Crystal record: CdSiPAs (R3m)

This crystal was modelled from HgSiPAs (R3m; itself made from GaP by substitution) by replacing Hg by Cd.

We optimised the atoms and lattice with plane-wave PBE in VASP, keeping the symmetry.

Computing times, on virtual CPUs of a shared server
Method | k-points | One run
PBE (VASP) | 10×10×10 | 70 s on 1 CPU
LAK (VASP) | 10×10×10 | 2.6 min on 2 CPUs
One run is the wall time to compute the 4-atom cell from scratch, at fixed geometry with those k-points, plus any analysis of its bands, orbitals and charges, which differs between methods.

A machine-learned potential finds that this structure, once disturbed, distorts and gains at least 122 meV per atom. The density of states is a broadened average over interpolated bands, and can be 20% or more from the value at the Fermi level itself. The formation energy's elemental references include orthorhombic P. The Fermi velocity is from interpolated bands, which at times puts it 10 to 20% too low.

The crystal is trigonal (R3m). Its primitive cell in extended XYZ format, in Å:
4
Lattice="2.0048 3.4723 0 -2.0048 3.4723 0 0 -2.3149 6.908" pbc="T T T"
Si 0 2.315 2.084
P 0 0 1.229
As 0 4.63 5.842
Cd 0 2.315 4.662

Property | PBE
Formation energy (eV/atom) | 0.201
Volume per atom (Å³) | 24.04
Density of states at E_F (states/eV per atom) | 0.46
Mean Fermi velocity (10⁵ m/s) | 3.9

It has no band gap in PBE. The machine-learned potential MACE-MPA-0 has no result, as it relaxes the parent to another structure.

In PBE it is unstable against its elements.